Relaxed structures: GeSi5

In GeSi5, one Ge atom in 6 (site 2 of 2) was replaced by P, Ga or As. All runs used one cell of 36 atoms, in which the atoms and the lattice relaxed.

GeSi5 (P3m1), relaxed in PBE (Quantum ESPRESSO):
{"group": "P3m1", "cell": {"a": 3.877, "c": 19.236}, "sites": [["Ge", "1c", "2/3", "1/3", 0.5203], ["Ge", "1c", "2/3", "1/3", 0.8552], ["Si", "1b", "1/3", "2/3", 0.0226], ["Si", "1b", "1/3", "2/3", 0.1465], ["Si", "1b", "1/3", "2/3", 0.3527], ["Si", "1b", "1/3", "2/3", 0.4762], ["Si", "1b", "1/3", "2/3", 0.6876], ["Si", "1b", "1/3", "2/3", 0.8112], ["Si", "1c", "2/3", "1/3", 0.1877], ["Si", "1c", "2/3", "1/3", 0.3116], ["Si", "1c", "2/3", "1/3", 0.6468], ["Si", "1c", "2/3", "1/3", 0.9818]]}

P substituting for Ge (site 2 of 2) in GeSi5 (P3m1), 1 in 6, relaxed in PBE (Quantum ESPRESSO):
{"group": "P31m", "cell": {"a": 6.708, "c": 19.136}, "sites": [["Ge", "1a", 0, 0, 0.1445], ["Ge", "2b", "1/3", "2/3", 0.1463], ["Ge", "2b", "1/3", "2/3", 0.4787], ["P", "1a", 0, 0, 0.4803], ["Si", "1a", 0, 0, 0.0176], ["Si", "1a", 0, 0, 0.3566], ["Si", "1a", 0, 0, 0.6888], ["Si", "1a", 0, 0, 0.8129], ["Si", "2b", "1/3", "2/3", 0.019], ["Si", "2b", "1/3", "2/3", 0.353], ["Si", "2b", "1/3", "2/3", 0.6861], ["Si", "2b", "1/3", "2/3", 0.8109], ["Si", "3c", 0, 0.3261, 0.5227], ["Si", "3c", 0, 0.3305, 0.6464], ["Si", "3c", 0, 0.3312, 0.19], ["Si", "3c", 0, 0.3324, 0.3143], ["Si", "3c", 0, 0.3343, 0.9775], ["Si", "3c", 0, 0.3345, 0.8529]]}

Ga substituting for Ge (site 2 of 2) in GeSi5 (P3m1), 1 in 6, relaxed in PBE (Quantum ESPRESSO):
{"group": "P31m", "cell": {"a": 6.71, "c": 19.274}, "sites": [["Ga", "1a", 0, 0, 0.4792], ["Ge", "1a", 0, 0, 0.1447], ["Ge", "2b", "1/3", "2/3", 0.1437], ["Ge", "2b", "1/3", "2/3", 0.4811], ["Si", "1a", 0, 0, 0.0185], ["Si", "1a", 0, 0, 0.3534], ["Si", "1a", 0, 0, 0.6875], ["Si", "1a", 0, 0, 0.8115], ["Si", "2b", "1/3", "2/3", 0.0178], ["Si", "2b", "1/3", "2/3", 0.3541], ["Si", "2b", "1/3", "2/3", 0.6886], ["Si", "2b", "1/3", "2/3", 0.8123], ["Si", "3c", 0, 0.3319, 0.5239], ["Si", "3c", 0, 0.3326, 0.3128], ["Si", "3c", 0, 0.3328, 0.8533], ["Si", "3c", 0, 0.3329, 0.9769], ["Si", "3c", 0, 0.3346, 0.1895], ["Si", "3c", 0, 0.3348, 0.647]]}

As substituting for Ge (site 2 of 2) in GeSi5 (P3m1), 1 in 6, relaxed in PBE (Quantum ESPRESSO):
{"group": "P31m", "cell": {"a": 6.733, "c": 19.183}, "sites": [["As", "1a", 0, 0, 0.4801], ["Ge", "1a", 0, 0, 0.1448], ["Ge", "2b", "1/3", "2/3", 0.1453], ["Ge", "2b", "1/3", "2/3", 0.4786], ["Si", "1a", 0, 0, 0.0179], ["Si", "1a", 0, 0, 0.3514], ["Si", "1a", 0, 0, 0.6884], ["Si", "1a", 0, 0, 0.8126], ["Si", "2b", "1/3", "2/3", 0.0184], ["Si", "2b", "1/3", "2/3", 0.3526], ["Si", "2b", "1/3", "2/3", 0.6879], ["Si", "2b", "1/3", "2/3", 0.812], ["Si", "3c", 0, 0.3327, 0.189], ["Si", "3c", 0, 0.3329, 0.648], ["Si", "3c", 0, 0.3336, 0.8531], ["Si", "3c", 0, 0.3336, 0.9775], ["Si", "3c", 0, 0.3342, 0.3129], ["Si", "3c", 0, 0.3383, 0.5246]]}
